Relaxed structures: Zr2Ti3N5

One point defect at a time was put into Zr2Ti3N5: Ti vacancy (site 1 of 2); Zr-on-Ti antisite (site 1 of 2). The perfect cell has 40 atoms. Its lattice was held, and the atoms relaxed.

Zr2Ti3N5 (R-3m), relaxed in PBE:
{"group": "R-3m", "cell": {"a": 3.108, "c": 38.037}, "sites": [["N", "3b", 0, 0, 0.5], ["N", "6c", 0, 0, 0.0943], ["N", "6c", 0, 0, 0.3019], ["Ti", "3a", 0, 0, 0], ["Ti", "6c", 0, 0, 0.3964], ["Zr", "6c", 0, 0, 0.2028]]}

A neutral Ti vacancy (site 1 of 2) in Zr2Ti3N5 (R-3m), 40-atom cell, relaxed in r2SCAN:
{"group": "R3m", "cell": {"a": 6.197, "c": 37.947}, "sites": [["N", "3a", 0, 0, 0.1984], ["N", "3a", 0, 0, 0.4057], ["N", "3a", 0, 0, 0.5941], ["N", "3a", 0, 0, 0.8024], ["N", "3a", 0, 0, 0.9991], ["N", "9b", 0.0021, 0.5011, 0.8019], ["N", "9b", 0.0148, 0.5074, 0.1972], ["N", "9b", 0.1672, 0.3344, 0.7392], ["N", "9b", 0.1685, 0.3371, 0.3327], ["N", "9b", 0.1747, 0.3494, 0.9294], ["Ti", "3a", 0, 0, 0.1042], ["Ti", "3a", 0, 0, 0.4978], ["Ti", "9b", 0.0109, 0.5055, 0.5022], ["Ti", "9b", 0.1671, 0.3342, 0.2294], ["Ti", "9b", 0.1685, 0.3369, 0.4367], ["Zr", "3a", 0, 0, 0.2988], ["Zr", "3a", 0, 0, 0.7027], ["Zr", "9b", 0.0009, 0.5005, 0.7027], ["Zr", "9b", 0.1689, 0.3378, 0.6286]]}

A neutral Ti vacancy (site 1 of 2) in Zr2Ti3N5 (R-3m), 40-atom cell, relaxed in PBE:
{"group": "R3m", "cell": {"a": 6.216, "c": 38.037}, "sites": [["N", "3a", 0, 0, 0.1984], ["N", "3a", 0, 0, 0.4056], ["N", "3a", 0, 0, 0.5941], ["N", "3a", 0, 0, 0.8024], ["N", "3a", 0, 0, 0.9992], ["N", "9b", 0.0021, 0.5011, 0.8019], ["N", "9b", 0.0137, 0.5068, 0.1973], ["N", "9b", 0.1671, 0.3343, 0.7391], ["N", "9b", 0.1684, 0.3368, 0.3328], ["N", "9b", 0.1742, 0.3484, 0.9293], ["Ti", "3a", 0, 0, 0.1042], ["Ti", "3a", 0, 0, 0.4979], ["Ti", "9b", 0.0108, 0.5054, 0.5021], ["Ti", "9b", 0.167, 0.3341, 0.2295], ["Ti", "9b", 0.1684, 0.3369, 0.4367], ["Zr", "3a", 0, 0, 0.2988], ["Zr", "3a", 0, 0, 0.7026], ["Zr", "9b", 0.0009, 0.5005, 0.7026], ["Zr", "9b", 0.1688, 0.3375, 0.6288]]}

A neutral Zr-on-Ti antisite (site 1 of 2) in Zr2Ti3N5 (R-3m), 40-atom cell, relaxed in r2SCAN:
{"group": "R3m", "cell": {"a": 6.197, "c": 37.947}, "sites": [["N", "3a", 0, 0, 0.0006], ["N", "3a", 0, 0, 0.1978], ["N", "3a", 0, 0, 0.4057], ["N", "3a", 0, 0, 0.5944], ["N", "3a", 0, 0, 0.8016], ["N", "9b", 0.0004, 0.5002, 0.8013], ["N", "9b", 0.0005, 0.5002, 0.4057], ["N", "9b", 0.0093, 0.5046, 0.197], ["N", "9b", 0.1668, 0.3337, 0.334], ["N", "9b", 0.1704, 0.3408, 0.9286], ["Ti", "3a", 0, 0, 0.1033], ["Ti", "3a", 0, 0, 0.4999], ["Ti", "9b", 0, 0.5, 0.1035], ["Ti", "9b", 0.0009, 0.5004, 0.8966], ["Ti", "9b", 0.1697, 0.3394, 0.8321], ["Zr", "3a", 0, 0, 0.2979], ["Zr", "3a", 0, 0, 0.703], ["Zr", "3a", 0, 0, 0.8959], ["Zr", "9b", 0.0002, 0.5001, 0.7031], ["Zr", "9b", 0.0014, 0.5007, 0.298]]}

A neutral Zr-on-Ti antisite (site 1 of 2) in Zr2Ti3N5 (R-3m), 40-atom cell, relaxed in PBE:
{"group": "R3m", "cell": {"a": 6.216, "c": 38.037}, "sites": [["N", "3a", 0, 0, 0.0005], ["N", "3a", 0, 0, 0.1979], ["N", "3a", 0, 0, 0.4057], ["N", "3a", 0, 0, 0.5945], ["N", "3a", 0, 0, 0.8016], ["N", "9b", 0.0004, 0.5002, 0.4057], ["N", "9b", 0.0005, 0.5002, 0.8013], ["N", "9b", 0.0093, 0.5047, 0.197], ["N", "9b", 0.1669, 0.3338, 0.334], ["N", "9b", 0.1704, 0.3408, 0.9287], ["Ti", "3a", 0, 0, 0.1033], ["Ti", "3a", 0, 0, 0.4999], ["Ti", "9b", 0.0009, 0.5004, 0.8966], ["Ti", "9b", "1/6", "1/3", 0.4368], ["Ti", "9b", 0.1697, 0.3393, 0.8322], ["Zr", "3a", 0, 0, 0.298], ["Zr", "3a", 0, 0, 0.703], ["Zr", "3a", 0, 0, 0.8959], ["Zr", "9b", 0.0001, 0.5001, 0.703], ["Zr", "9b", 0.0014, 0.5007, 0.298]]}
